Trigonal CdPbO3 from first principles

This crystal was built from CdSnO3 (R32; itself made from In2O3 by substitution) by replacing Sn by Pb.

The geometry is from PBEsol (VASP, 520 eV cutoff) under symmetry constraints. Values from the machine-learned potential SevenNet-l3i5 follow a separate relaxation.

Computing times, on virtual CPUs of a shared server
Method | k-points | One run
PBEsol (VASP) | 8×8×8 | 3.1 min on 2 CPUs
MS2 (VASP) | 8×8×8 | 2.8 min on 8 CPUs
SevenNet-l3i5 | n/a | under 1 s on 1 CPU
One run is the wall time to compute the 10-atom cell from scratch, at fixed geometry with those k-points, plus any analysis of its bands, orbitals and charges, which differs between methods.

data_CdPbO3
_symmetry_space_group_name_H-M 'R32'
_symmetry_Int_Tables_number 155
_cell_length_a 5.713
_cell_length_b 5.713
_cell_length_c 14.881
_cell_angle_alpha 90
_cell_angle_beta 90
_cell_angle_gamma 120
loop_
_atom_site_label
_atom_site_fract_x
_atom_site_fract_y
_atom_site_fract_z
O1 0 0.6908 0.5
O2 0 0.282 0
Cd1 0 0 0.3876
Pb1 0 0 0.1056

Method | Formation energy (eV/atom) | Volume per atom (Å³) | Bulk modulus (GPa)
PBEsol | −1.013 | 14.02 | n/a
SevenNet-l3i5 | −0.949 | 14.63 | 113

It has no band gap in PBEsol, and the states at the Fermi level are mainly O p.

At 0 K, SevenNet-l3i5 finds no imaginary vibration in a supercell of 80 atoms.